Crystal record: Ni8BC3 (P422)

Ni8BC3 was modelled from Ni2B (I4/mcm) by replacing 75% of the B by C in an ordered pattern.

How was it computed?
Our DFT code relaxed the cell in r2SCAN, with our DFT code's soft PAW datasets, plane waves to 500 eV, Gaussian smearing of 0.1 eV. A copy was also relaxed with the hybrid HSE06 (our DFT code) and PBEsol (our DFT code).

Computing times, on virtual CPUs of a shared AMD EPYC server
Method | k-points | One run
r2SCAN (our DFT code) | 8×7×7 | 80 s on 1 CPU
r2SCAN (VASP) | 8×7×7 | not given
PBEsol (our DFT code) | 8×7×7 | 50 s on 1 CPU
SCAN (VASP) | 8×7×7 | not given
HSE06 (our DFT code) | 8×7×7 | 64 s on 8 CPUs
One run is the wall time to compute the 12-atom cell from scratch, at fixed geometry with those k-points, plus any analysis of its bands, orbitals and charges, which differs between methods.

A machine-learned potential finds that this structure, once disturbed, distorts and gains at least 137 meV per atom. The properties listed below are for a state with no moment on Ni. The formation energy's elemental references include diamond-cubic C. HSE06 tends to make a metal's bands too wide and its moments too large, so a GGA is often nearer to measurement. The density of states is a broadened average over interpolated bands, and can be 20% or more from the value at the Fermi level itself.

What does the calculation predict?
Formation energy (eV/atom): r2SCAN gives 0.295, HSE06 gives 0.362, PBEsol gives 0.225
Volume per atom (Å³): r2SCAN gives 8.53, HSE06 gives 8.46, PBEsol gives 8.42
Density of states within 0.4 eV of E_F (states/eV per atom): r2SCAN gives 0.50, HSE06 gives 0.28, PBEsol gives 0.55

It has no band gap in r2SCAN, and the states at the Fermi level are mainly Ni d. It has none in HSE06 either.

What is known of its stability?
At 0 K, PBEsol finds it unstable, with imaginary vibration at the zone centre (down to 96i cm⁻¹). In r2SCAN it is unstable against its elements.

Where are the atoms?
The crystal is tetragonal (P422). Its primitive cell in POSCAR format:
Ni8BC3
1.0
0 0 4.4918
-4.7738 0 0
0 -4.7738 0
B C Ni
1 3 8
Direct
0.25 0 0
0.75 0.5 0.5
0.75 0 0
0.25 0.5 0.5
0.9985 0.8168 0.3214
0.5015 0.3214 0.8168
0.5015 0.6786 0.1832
0.9985 0.1832 0.6786
0.9985 0.6786 0.8168
0.5015 0.1832 0.3214
0.5015 0.8168 0.6786
0.9985 0.3214 0.1832